Relaxed structures: Li2RhO2F

In Li2RhO2F, every Li atom was replaced by Na or K. Each began in the structure of Li2RhO2F, and the atoms and the lattice relaxed within its symmetry.

Li2RhO2F (P-3m1), relaxed in PBEsol (Quantum ESPRESSO):
{"group": "P-3m1", "cell": {"a": 3.01, "c": 6.95}, "sites": [["F", "1b", 0, 0, 0.5], ["Li", "2d", "1/3", "2/3", 0.3388], ["O", "2d", "1/3", "2/3", 0.8442], ["Rh", "1a", 0, 0, 0]]}

Li2RhO2F (P-3m1), relaxed in SCAN+rVV10 (VASP):
{"group": "P-3m1", "cell": {"a": 2.984, "c": 6.93}, "sites": [["F", "1b", 0, 0, 0.5], ["Li", "2d", "1/3", "2/3", 0.3427], ["O", "2d", "1/3", "2/3", 0.8394], ["Rh", "1a", 0, 0, 0]]}

Na2RhO2F (P-3m1), relaxed in PBEsol (Quantum ESPRESSO):
{"group": "P-3m1", "cell": {"a": 3.15, "c": 7.821}, "sites": [["F", "1b", 0, 0, 0.5], ["Na", "2d", "1/3", "2/3", 0.3234], ["O", "2d", "1/3", "2/3", 0.874], ["Rh", "1a", 0, 0, 0]]}

K2RhO2F (P-3m1), relaxed in PBEsol (Quantum ESPRESSO):
{"group": "P-3m1", "cell": {"a": 3.263, "c": 8.902}, "sites": [["F", "1b", 0, 0, 0.5], ["K", "2d", "1/3", "2/3", 0.309], ["O", "2d", "1/3", "2/3", 0.8982], ["Rh", "1a", 0, 0, 0]]}

K2RhO2F (P-3m1), relaxed in SCAN+rVV10 (VASP):
{"group": "P-3m1", "cell": {"a": 3.247, "c": 9.019}, "sites": [["F", "1b", 0, 0, 0.5], ["K", "2d", "1/3", "2/3", 0.31], ["O", "2d", "1/3", "2/3", 0.8958], ["Rh", "1a", 0, 0, 0]]}
